Relaxed structures from a DFT study of interstitial Co in Ga2O3 (R-3c)

They can include metastable forms and reference structures, such as a clean host or a free molecule. Learned potentials proposed many of the starting structures, and made any amorphous part.

A periodic cell (CoGa32O48, charge +3), relaxed in DD-RSH-CAM with forces of up to 0.11 eV/Å left:
81
Lattice="-4.9855 -8.6352 0 -9.971 0 0 -4.9855 -2.8784 -8.9624" pbc="T T T"
Ga -9.972 -8.656 -8.682
Ga -12.478 -4.306 -8.682
Ga -7.459 -4.31 -8.681
Ga -14.954 -8.636 -8.464
O -9.159 -7.071 -7.932
O -11.516 -5.803 -7.933
O -9.236 -4.396 -7.931
O -13.937 -10.057 -7.801
O -8.976 -10.075 -7.847
O -16.694 -8.806 -7.801
O -11.676 -8.731 -7.796
O -14.234 -7.042 -7.8
O -6.54 -5.75 -7.797
O -14.203 -4.458 -7.847
O -11.693 -2.788 -7.797
O -6.729 -2.737 -7.846
Ga -12.507 -7.188 -7.036
Ga -7.464 -7.24 -7.036
Ga -4.984 -2.88 -7.041
Ga -9.94 -2.846 -7.036
Ga -9.971 -5.757 -6.841
Ga -17.453 -10.09 -6.412
Ga -12.448 -10.072 -6.412
Ga -14.967 -5.746 -6.412
O -15.704 -10.245 -5.592
O -10.725 -10.222 -5.601
O -13.192 -8.485 -5.591
O -8.224 -8.482 -5.594
O -15.972 -7.184 -5.591
O -13.201 -5.913 -5.595
O -5.73 -4.184 -5.6
O -13.456 -2.873 -5.6
O -8.487 -2.883 -5.593
O -10.785 -7.091 -5.54
O -8.407 -5.801 -5.54
O -10.718 -4.387 -5.541
Ga -9.952 -8.696 -4.797
Ga -14.957 -8.637 -4.767
Ga -12.524 -4.308 -4.797
Ga -7.437 -4.273 -4.796
Co -9.97 -5.758 -4.481
Ga -12.503 -7.243 -4.165
Ga -7.416 -7.208 -4.165
Ga -4.984 -2.879 -4.194
Ga -9.989 -2.82 -4.164
O -11.454 -8.633 -3.368
O -6.484 -8.643 -3.361
O -14.21 -7.332 -3.361
O -9.222 -7.128 -3.421
O -11.533 -5.715 -3.421
O -6.739 -5.603 -3.366
O -9.154 -4.425 -3.421
O -3.968 -4.332 -3.37
O -11.717 -3.034 -3.368
O -6.748 -3.031 -3.37
O -9.215 -1.294 -3.36
O -4.236 -1.271 -3.369
Ga -4.973 -5.77 -2.549
Ga -7.492 -1.444 -2.549
Ga -2.487 -1.426 -2.549
Ga -9.97 -5.76 -2.121
Ga -10.001 -8.671 -1.925
Ga -14.957 -8.636 -1.92
Ga -12.476 -4.276 -1.926
Ga -7.435 -4.329 -1.926
O -8.248 -8.728 -1.164
O -13.401 -5.766 -1.164
O -5.706 -4.474 -1.161
O -8.265 -2.786 -1.165
O -3.247 -2.711 -1.161
O -6.003 -1.459 -1.16
O -13.211 -8.78 -1.115
O -5.737 -7.058 -1.114
O -10.964 -1.442 -1.114
O -10.705 -7.121 -1.03
O -8.425 -5.713 -1.028
O -10.782 -4.446 -1.03
Ga -4.986 -2.881 -0.498
Ga -12.482 -7.206 -0.28
Ga -7.462 -7.21 -0.28
Ga -9.969 -2.861 -0.28
